Computed properties of In5Br4I (C2/m)

This crystal was derived from Tl5Br4I (C2/m) by replacing Tl by In.

How was it computed?
Structure relaxed by r2SCAN in the program VASP. Also run on that structure: the hybrid HSE06 (VASP). Relaxed separately: PBEsol (GPAW) and the machine-learned potential PET-MAD-S 1.6.

Computing times, on virtual CPUs of a shared Intel Xeon server
Method | k-points | One run
r2SCAN (VASP) | 5×5×5 | not given
r2SCAN (GPAW) | 5×5×5 | 19 min on 8 CPUs
PBEsol (GPAW) | 5×5×5 | 4.1 min on 8 CPUs
SCAN (VASP) | 5×5×5 | not given
OFR2 (VASP) | 5×5×5 | not given
DD-PBE0 (VASP) | 3×3×3 | not given
HSE06 (VASP) | 3×3×3 | not given
PET-MAD-S 1.6 | n/a | under 1 s on 1 CPU
One run is the wall time to compute the 10-atom cell from scratch, at fixed geometry with those k-points, plus any analysis of its bands, orbitals and charges, which differs between methods. One run of DD-PBE0 (VASP) leaves out the run for its permittivity. Semilocal runs correct the energies, forces and stresses of HSE06 (VASP) for a coarse k-mesh, and a single run's time leaves them out.

Spin-orbit coupling is left out of the properties listed below, though the crystal holds I. The formation energy's elemental references include the Br2 molecule and the I2 molecule. The HSE06 k-mesh is coarse, which can put its gap about 0.05 eV off.

What does the calculation predict?
Band gap (eV): r2SCAN gives 1.46, HSE06 gives 1.78, PBEsol gives 0.77
Formation energy (eV/atom): r2SCAN gives −0.768, PBEsol gives −0.650, PET-MAD-S 1.6 gives −0.768
Volume per atom (Å³): r2SCAN gives 37.29, PBEsol gives 34.70, PET-MAD-S 1.6 gives 37.08
Bulk modulus (GPa): PET-MAD-S 1.6 gives 17

In r2SCAN the gap is nearly direct; the valence edge is mainly In s and Br p; the conduction edge is mainly In p.

What is known of its stability?
At 0 K, PET-MAD-S 1.6 finds it unstable, with imaginary vibration in a supercell of 40 atoms (down to 41i cm⁻¹).

Where are the atoms?
data_In5Br4I
_symmetry_space_group_name_H-M 'C2/m'
_symmetry_Int_Tables_number 12
_cell_length_a 15.526
_cell_length_b 4.74
_cell_length_c 11.607
_cell_angle_alpha 90
_cell_angle_beta 119.2
_cell_angle_gamma 90
loop_
_atom_site_label
_atom_site_fract_x
_atom_site_fract_y
_atom_site_fract_z
Br1 0.2051 0 0.2839
Br2 0.4178 0 0.1211
I1 0 0 0.5
In1 0 0 0
In2 0.7984 0 0.1861
In3 0.3871 0 0.6036